Relaxed structures: InPbTe

Hydrostatic pressure was applied to InPbTe. The atoms and the lattice relaxed at each pressure.

InPbTe (R-3m), at 1.5 GPa, relaxed in rev-vdW-DF2 (VASP):
{"group": "R-3m", "cell": {"a": 4.455, "c": 38.033}, "sites": [["In", "6c", 0, 0, 0.2396], ["Pb", "6c", 0, 0, 0.3154], ["Te", "6c", 0, 0, 0.1285]]}

InPbTe (R-3m), at 3 GPa, relaxed in rev-vdW-DF2 (VASP):
{"group": "R-3m", "cell": {"a": 4.38, "c": 37.709}, "sites": [["In", "6c", 0, 0, 0.2394], ["Pb", "6c", 0, 0, 0.3149], ["Te", "6c", 0, 0, 0.1296]]}

InPbTe (R-3m), at 4.5 GPa, relaxed in rev-vdW-DF2 (VASP):
{"group": "R-3m", "cell": {"a": 4.302, "c": 37.657}, "sites": [["In", "6c", 0, 0, 0.2393], ["Pb", "6c", 0, 0, 0.3142], ["Te", "6c", 0, 0, 0.1306]]}

InPbTe (R-3m), at 6 GPa, relaxed in rev-vdW-DF2 (VASP):
{"group": "R-3m", "cell": {"a": 4.162, "c": 38.556}, "sites": [["In", "6c", 0, 0, 0.2388], ["Pb", "6c", 0, 0, 0.3122], ["Te", "6c", 0, 0, 0.1324]]}
